Relaxed structures: GaAlSb2

One point defect at a time was put into GaAlSb2: Ga vacancy (site 1 of 3); Ga vacancy (site 2 of 3); Sb-on-Ga antisite (site 2 of 3). The perfect cell has 24 atoms. Its lattice was held, and the atoms relaxed.

GaAlSb2 (Pm), relaxed in LDA (CP2K):
{"group": "Pm", "cell": {"a": 7.442, "b": 4.306, "c": 10.522, "beta": 90.06}, "sites": [["Al", "1a", 0.5003, 0, 0.0006], ["Al", "1b", 0.3328, 0.5, 0.6661], ["Al", "1b", 0.9995, 0.5, 0.9996], ["Ga", "1a", 0.1663, 0, 0.3334], ["Ga", "1a", 0.8333, 0, 0.6655], ["Ga", "1b", 0.6672, 0.5, 0.3342], ["Sb", "1a", 0.1659, 0, 0.5827], ["Sb", "1a", 0.5005, 0, 0.2515], ["Sb", "1a", 0.8333, 0, 0.9157], ["Sb", "1b", 0.3335, 0.5, 0.917], ["Sb", "1b", 0.6674, 0.5, 0.5832], ["Sb", "1b", 0, 0.5, 0.2504]]}

A neutral Ga vacancy (site 1 of 3) in GaAlSb2 (Pm), 24-atom cell, relaxed in r2SCAN (VASP):
23
Lattice="0 8.7177 0 -7.538 4.3588 -0.0032 0.0045 4.3588 10.6641" pbc="T T T"
Sb -3.774 6.538 2.686
Sb -7.519 8.728 2.653
Sb -3.787 10.897 2.71
Sb -7.519 13.067 2.653
Ga -1.235 2.179 3.579
Ga -1.249 6.538 3.563
Ga -5.031 8.705 3.641
Ga -5.031 13.089 3.641
Sb -1.247 6.538 6.228
Sb -1.136 10.897 6.246
Sb -5.119 8.591 6.296
Sb -5.119 13.203 6.296
Al -2.529 8.739 7.083
Ga -6.248 10.897 7.073
Al -2.529 13.055 7.083
Sb -6.258 15.256 9.575
Sb -2.502 8.713 9.776
Sb -6.282 10.897 9.752
Sb -2.502 13.081 9.776
Al -7.5 13.12 10.605
Al -3.804 15.256 10.648
Al -7.5 17.391 10.605
Al -3.768 10.897 10.659

A neutral Ga vacancy (site 1 of 3) in GaAlSb2 (Pm), 24-atom cell, relaxed in PBEsol (VASP):
23
Lattice="0 8.6973 0 -7.5157 4.3486 -0.0089 0.0126 4.3486 10.629" pbc="T T T"
Sb -7.488 8.714 2.631
Sb -7.488 13.029 2.631
Sb -3.765 6.523 2.687
Sb -3.777 10.872 2.729
Ga -1.215 2.174 3.57
Ga -1.244 6.523 3.562
Ga -5.018 8.678 3.657
Ga -5.018 13.065 3.657
Sb -1.242 6.523 6.22
Sb -1.03 10.872 6.249
Sb -5.148 8.499 6.318
Sb -5.148 13.244 6.318
Al -2.527 8.742 7.042
Ga -6.209 10.872 7.029
Al -2.527 13.001 7.042
Sb -6.219 15.22 9.392
Sb -2.487 8.689 9.739
Sb -6.264 10.872 9.707
Sb -2.487 13.054 9.739
Al -7.454 13.118 10.544
Al -7.454 17.323 10.544
Al -3.753 10.872 10.622
Al -3.81 15.22 10.619

A neutral Ga vacancy (site 1 of 3) in GaAlSb2 (Pm), 24-atom cell, relaxed in LDA (CP2K):
23
Lattice="0 8.6128 0 -7.4416 4.3064 -0.0036 0.0051 4.3064 10.5216" pbc="T T T"
Sb -7.421 8.626 2.61
Sb -7.421 12.906 2.61
Sb -3.728 6.46 2.654
Sb -3.741 10.766 2.694
Ga -1.21 2.153 3.539
Ga -1.233 6.46 3.526
Ga -4.971 8.595 3.61
Ga -4.971 12.937 3.61
Sb -1.235 6.46 6.158
Sb -5.088 8.429 6.244
Sb -1.039 10.766 6.19
Sb -5.088 13.103 6.244
Al -2.502 8.651 6.975
Ga -6.154 10.766 6.966
Al -2.502 12.881 6.975
Sb -6.173 15.072 9.349
Sb -2.471 8.605 9.641
Sb -6.206 10.766 9.619
Sb -2.471 12.927 9.641
Al -7.395 12.979 10.448
Al -7.395 17.166 10.448
Al -3.72 10.766 10.514
Al -3.771 15.072 10.511

A neutral Ga vacancy (site 2 of 3) in GaAlSb2 (Pm), 24-atom cell, relaxed in r2SCAN (VASP):
23
Lattice="0 8.7177 0 -7.538 4.3588 -0.0032 0.0045 4.3588 10.6641" pbc="T T T"
Al -7.517 8.718 0.004
Al -7.533 13.077 0.006
Al -3.774 6.549 0.075
Al -3.774 10.886 0.075
Sb -7.414 8.718 2.717
Sb -7.534 13.077 2.693
Sb -3.851 6.666 2.771
Sb -3.851 10.77 2.771
Ga -1.272 2.206 3.543
Ga -4.994 4.359 3.546
Ga -1.272 6.512 3.543
Sb -5.025 8.718 5.971
Sb -1.243 6.545 6.213
Sb -1.243 10.891 6.213
Sb -5.036 13.077 6.212
Ga -6.248 6.587 7.041
Ga -6.248 10.848 7.041
Al -2.508 4.359 7.101
Al -2.557 8.718 7.079
Sb -6.26 10.885 9.746
Sb -6.26 15.268 9.746
Sb -2.525 8.718 9.801
Sb -2.513 13.077 9.789

A neutral Ga vacancy (site 2 of 3) in GaAlSb2 (Pm), 24-atom cell, relaxed in PBEsol (VASP):
23
Lattice="0 8.6973 0 -7.5157 4.3486 -0.0089 0.0126 4.3486 10.629" pbc="T T T"
Al -7.493 8.697 0.009
Al -7.507 13.046 0.007
Al -3.773 6.544 0.108
Al -3.773 10.851 0.108
Sb -7.315 8.697 2.734
Sb -7.504 13.046 2.691
Sb -3.881 6.727 2.814
Sb -3.881 10.668 2.814
Ga -1.274 2.214 3.511
Ga -4.951 4.349 3.512
Ga -1.274 6.484 3.511
Sb -4.996 8.697 5.809
Sb -1.23 6.536 6.183
Sb -1.23 10.859 6.183
Sb -5.019 13.046 6.175
Ga -6.208 6.593 6.994
Ga -6.208 10.802 6.994
Al -2.494 4.349 7.076
Al -2.569 8.697 7.063
Sb -6.231 10.859 9.695
Sb -6.231 15.233 9.695
Sb -2.524 8.697 9.795
Sb -2.501 13.046 9.765

A neutral Ga vacancy (site 2 of 3) in GaAlSb2 (Pm), 24-atom cell, relaxed in LDA (CP2K):
23
Lattice="0 8.6128 0 -7.4416 4.3064 -0.0036 0.0051 4.3064 10.5216" pbc="T T T"
Al -7.419 8.613 0.012
Al -7.436 12.919 0.01
Al -3.732 6.477 0.096
Al -3.732 10.749 0.096
Sb -7.25 8.613 2.706
Sb -7.437 12.919 2.663
Sb -3.838 6.645 2.769
Sb -3.838 10.58 2.769
Ga -1.262 2.191 3.481
Ga -4.915 4.306 3.485
Ga -1.262 6.421 3.481
Sb -4.951 8.613 5.791
Sb -1.226 6.469 6.126
Sb -1.226 10.756 6.126
Sb -4.971 12.919 6.121
Ga -6.155 6.524 6.934
Ga -6.155 10.701 6.934
Al -2.475 4.306 7.006
Al -2.539 8.613 6.99
Sb -6.178 10.753 9.61
Sb -6.178 15.085 9.61
Sb -2.502 8.613 9.691
Sb -2.484 12.919 9.664

A neutral Sb-on-Ga antisite (site 2 of 3) in GaAlSb2 (Pm), 24-atom cell, relaxed in r2SCAN (VASP):
24
Lattice="0 8.7177 0 -7.538 4.3588 -0.0032 0.0045 4.3588 10.6641" pbc="T T T"
Al -7.536 4.359 0.002
Sb -0.219 4.359 2.606
Sb -3.641 6.304 2.598
Sb -3.641 11.131 2.598
Sb 0.002 8.718 2.678
Sb -5.005 8.718 3.494
Ga -1.227 6.564 3.593
Ga -1.227 10.871 3.593
Ga -5.071 13.077 3.626
Sb -1.252 6.528 6.223
Sb -1.252 10.908 6.223
Sb -5.029 13.077 6.265
Sb -5.065 8.718 6.39
Al -2.498 8.718 7.037
Ga -6.306 10.929 7.144
Al -2.509 13.077 7.118
Ga -6.306 15.224 7.144
Sb -2.493 8.718 9.669
Sb -6.279 10.903 9.803
Sb -2.509 13.077 9.792
Sb -6.279 15.25 9.803
Al -3.745 6.574 10.614
Al -0.022 8.718 10.636
Al -3.745 10.862 10.614

A neutral Sb-on-Ga antisite (site 2 of 3) in GaAlSb2 (Pm), 24-atom cell, relaxed in PBEsol (VASP):
24
Lattice="0 8.6973 0 -7.5157 4.3486 -0.0089 0.0126 4.3486 10.629" pbc="T T T"
Al -7.512 13.046 -0.001
Sb -0.252 4.349 2.582
Sb -3.621 6.274 2.604
Sb -3.621 11.121 2.604
Sb -7.51 13.046 2.665
Sb -5.002 8.697 3.427
Ga -1.213 6.554 3.594
Ga -1.213 10.84 3.594
Ga -5.065 13.046 3.635
Sb -1.233 6.509 6.212
Sb -1.233 10.886 6.212
Sb -5.047 8.697 6.311
Sb -5.009 13.046 6.26
Al -2.491 8.697 6.99
Ga -6.271 10.895 7.113
Al -2.493 13.046 7.106
Ga -6.271 15.197 7.113
Sb -2.491 8.697 9.62
Sb -6.248 10.874 9.763
Sb -2.497 13.046 9.774
Sb -6.248 15.218 9.763
Al -3.725 6.562 10.589
Al -0.023 8.697 10.58
Al -3.725 10.832 10.589

A neutral Sb-on-Ga antisite (site 2 of 3) in GaAlSb2 (Pm), 24-atom cell, relaxed in LDA (CP2K):
24
Lattice="0 8.6128 0 -7.4416 4.3064 -0.0036 0.0051 4.3064 10.5216" pbc="T T T"
Al -7.44 12.919 0.002
Sb -0.222 4.306 2.563
Sb -3.588 6.206 2.57
Sb -0.004 8.613 2.642
Sb -3.588 11.02 2.57
Sb -4.932 8.613 3.411
Ga -1.203 6.486 3.552
Ga -1.203 10.739 3.552
Ga -5.024 12.919 3.598
Sb -1.236 6.447 6.148
Sb -1.236 10.778 6.148
Sb -4.965 12.919 6.199
Sb -4.998 8.613 6.269
Al -2.469 8.613 6.934
Ga -6.223 10.791 7.045
Al -2.476 12.919 7.032
Ga -6.223 15.047 7.045
Sb -2.467 8.613 9.535
Sb -6.196 10.768 9.672
Sb -2.48 12.919 9.671
Sb -6.196 15.071 9.672
Al -3.697 6.497 10.478
Al -0.023 8.613 10.48
Al -3.697 10.729 10.478
